Crystal record: ScLuAl2O6 (Pmma)

This crystal was modelled from LaLuAl2O6 (Imm2; itself made from LaAlO3 by substitution) by rearranging the La and Lu atoms into a pattern of space group Pmma, then replacing La by Sc.

PBE: plane-wave DFT (VASP), gave the structure
SevenNet-0: machine-learned potential, relaxed for itself
r2SCAN: meta-GGA DFT (VASP), at the PBE geometry

Computing times, on virtual CPUs of a shared server
Method | k-points | One run
PBE (VASP) | 4×4×3 | 5.3 min on 1 CPU
r2SCAN (VASP) | 4×4×3 | 7.7 min on 2 CPUs
SevenNet-0 | n/a | under 1 s on 1 CPU
One run is the wall time to compute the 20-atom cell from scratch, at fixed geometry with those k-points, plus any analysis of its bands, orbitals and charges, which differs between methods.

A machine-learned potential finds that this structure, once disturbed, distorts and gains at least 64 meV per atom. PBE (VASP): With the Lu_3 pseudopotential, Lu's bonds to O and F come out up to about 1% shorter than in all-electron runs with the same functional, and volumes up to 4% smaller.

The crystal is orthorhombic (Pmma). Its primitive cell in POSCAR format:
ScLuAl2O6
1.0
5.1183 0 0
0 0 -5.1873
0 7.4926 0
O Al Sc Lu
12 4 2 2
Direct
0.2644 0.7396 0.6855
0.7651 0.2344 0.1855
0.2644 0.2344 0.6855
0.7651 0.7396 0.1855
0.2644 0.7396 0.3145
0.7651 0.2344 0.8145
0.2644 0.2344 0.3145
0.7651 0.7396 0.8145
0.1217 0.487 0
0.6421 0.987 0.5
0.3874 0.987 0
0.9078 0.487 0.5
0.0148 0.487 0.75
0.5148 0.987 0.25
0.5148 0.987 0.75
0.0148 0.487 0.25
0.047 0.987 0.5
0.9825 0.987 0
0.5394 0.487 0
0.4901 0.487 0.5

At 0 K, SevenNet-0 finds it unstable, with imaginary vibration at the zone centre (down to 170i cm⁻¹).

Property | PBE | SevenNet-0 | r2SCAN
Band gap (eV) | 3.73 | n/a | 4.22
Formation energy (eV/atom) | −3.250 | −3.285 | n/a
Volume per atom (Å³) | 9.95 | 9.97 | n/a
Harmonic-mean electron mass (m_e) | 1.596 | n/a | n/a

In PBE the gap is direct; the valence edge is mainly O p; the conduction edge is mainly Sc d.